Relaxed structures: Sr2TeI2

In Sr2TeI2, one Te atom in 7 was replaced by Cl, Se or Sb. All runs used one cell of 35 atoms, in which the atoms and the lattice relaxed.

Sr2TeI2 (P-3m1), relaxed in rVV10:
{"group": "P-3m1", "cell": {"a": 4.757, "c": 10.739}, "sites": [["I", "2d", "1/3", "2/3", 0.3502], ["Sr", "2d", "1/3", "2/3", 0.8192], ["Te", "1a", 0, 0, 0]]}

Cl substituting for Te in Sr2TeI2 (P-3m1), 1 in 7, relaxed in r2SCAN+D3(BJ):
{"group": "P-3", "cell": {"a": 12.438, "c": 10.836}, "sites": [["Cl", "1a", 0, 0, 0], ["I", "2d", "1/3", "2/3", 0.6539], ["I", "6g", 0.0463, 0.2326, 0.6593], ["I", "6g", 0.095, 0.4743, 0.3463], ["Sr", "2d", "1/3", "2/3", 0.1777], ["Sr", "6g", 0.048, 0.2412, 0.175], ["Sr", "6g", 0.0951, 0.4765, 0.8223], ["Te", "6g", 0.1426, 0.7156, 0.0001]]}

Cl substituting for Te in Sr2TeI2 (P-3m1), 1 in 7, relaxed in rVV10:
{"group": "P-3", "cell": {"a": 12.49, "c": 10.728}, "sites": [["Cl", "1a", 0, 0, 0], ["I", "2d", "1/3", "2/3", 0.6473], ["I", "6g", 0.0461, 0.2323, 0.653], ["I", "6g", 0.0946, 0.4729, 0.3526], ["Sr", "2d", "1/3", "2/3", 0.1819], ["Sr", "6g", 0.0477, 0.2402, 0.177], ["Sr", "6g", 0.095, 0.4765, 0.8186], ["Te", "6g", 0.1429, 0.7153, 0.0002]]}

Se substituting for Te in Sr2TeI2 (P-3m1), 1 in 7, relaxed in r2SCAN+D3(BJ):
{"group": "P-3", "cell": {"a": 12.471, "c": 10.831}, "sites": [["I", "2d", "1/3", "2/3", 0.6537], ["I", "6g", 0.0467, 0.2362, 0.6574], ["I", "6g", 0.0937, 0.4689, 0.3425], ["Se", "1a", 0, 0, 0], ["Sr", "2d", "1/3", "2/3", 0.1813], ["Sr", "6g", 0.0456, 0.2305, 0.1701], ["Sr", "6g", 0.0944, 0.477, 0.8208], ["Te", "6g", 0.1438, 0.7149, 0.0003]]}

Se substituting for Te in Sr2TeI2 (P-3m1), 1 in 7, relaxed in rVV10:
{"group": "P-3", "cell": {"a": 12.519, "c": 10.732}, "sites": [["I", "2d", "1/3", "2/3", 0.3528], ["I", "6g", 0.0465, 0.8105, 0.3489], ["I", "6g", 0.0935, 0.6249, 0.6509], ["Se", "1a", 0, 0, 0], ["Sr", "2d", "1/3", "2/3", 0.8152], ["Sr", "6g", 0.0455, 0.815, 0.8271], ["Sr", "6g", 0.0944, 0.6174, 0.1825], ["Te", "6g", 0.1439, 0.4291, 0.9996]]}

Sb substituting for Te in Sr2TeI2 (P-3m1), 1 in 7, spin-polarized, relaxed in r2SCAN+D3(BJ):
{"group": "P-3", "cell": {"a": 12.502, "c": 10.919}, "sites": [["I", "2d", "1/3", "2/3", 0.6582], ["I", "6g", 0.0483, 0.2416, 0.6534], ["I", "6g", 0.0962, 0.4785, 0.3431], ["Sb", "1a", 0, 0, 0], ["Sr", "2d", "1/3", "2/3", 0.1754], ["Sr", "6g", 0.0474, 0.2372, 0.1828], ["Sr", "6g", 0.095, 0.4764, 0.8238], ["Te", "6g", 0.1424, 0.7163, 0.9999]]}

Sb substituting for Te in Sr2TeI2 (P-3m1), 1 in 7, spin-polarized, relaxed in rVV10:
{"group": "P-3", "cell": {"a": 12.546, "c": 10.818}, "sites": [["I", "2d", "1/3", "2/3", 0.3485], ["I", "6g", 0.0483, 0.8064, 0.3532], ["I", "6g", 0.0963, 0.6178, 0.6505], ["Sb", "1a", 0, 0, 0], ["Sr", "2d", "1/3", "2/3", 0.8214], ["Sr", "6g", 0.0473, 0.8106, 0.814], ["Sr", "6g", 0.095, 0.6185, 0.1794], ["Te", "6g", 0.1424, 0.426, 0.0001]]}
